Crystal record: Li2HfMoO6 (R-3)

Li2HfMoO6 was built from Li2ZrMoO6 (R-3; itself made from LiNbO3 by substitution) by replacing Zr by Hf.

We optimised the atoms and lattice with plane-wave LDA in VASP, keeping the symmetry. We then ran the hybrid HSE06@PBE (GPAW) on the result. For comparison we relaxed it with the machine-learned potential SevenNet-l3i5.

Computing times, on virtual CPUs of a shared server
Method | k-points | One run
LDA (VASP) | 6×6×6 | not given
mBJ (VASP) | 6×6×6 | not given
HSE06@PBE (GPAW) | 3×3×3 | 1.7 min on 2 CPUs
SevenNet-l3i5 | n/a | 1.2 s on 1 CPU
One run is the wall time to compute the 10-atom cell from scratch, at fixed geometry with those k-points, plus any analysis of its bands, orbitals and charges, which differs between methods.

The HSE06@PBE k-mesh misses a band edge, which was reached by a step of 0.17 eV along the LDA bands.

Property | Method and value
Band gap (eV) | LDA gives 2.16, HSE06@PBE gives 4.02
Formation energy (eV/atom) | LDA gives −2.863
Volume per atom (Å³) | LDA gives 10.32, SevenNet-l3i5 gives 11.07
Bulk modulus (GPa) | SevenNet-l3i5 gives 136

In LDA the gap is indirect; the valence edge is mainly O p; the conduction edge is mainly Mo d.

At 0 K, SevenNet-l3i5 finds no imaginary vibration in a supercell of 80 atoms.

The crystal is trigonal (R-3). Its primitive cell in JSON:
{"lattice_angstrom": [[2.5261, 1.4584, 4.6705], [-2.5261, 1.4584, 4.6705], [0.0, -2.9169, 4.6705]], "species": ["Li", "Li", "O", "O", "O", "O", "O", "O", "Hf", "Mo"], "fractional": [[0.2907, 0.2907, 0.2907], [0.7093, 0.7093, 0.7093], [0.7487, 0.1135, 0.3676], [0.3676, 0.7487, 0.1135], [0.2513, 0.8865, 0.6324], [0.8865, 0.6324, 0.2513], [0.6324, 0.2513, 0.8865], [0.1135, 0.3676, 0.7487], [0.5, 0.5, 0.5], [0.0, 0.0, 0.0]]}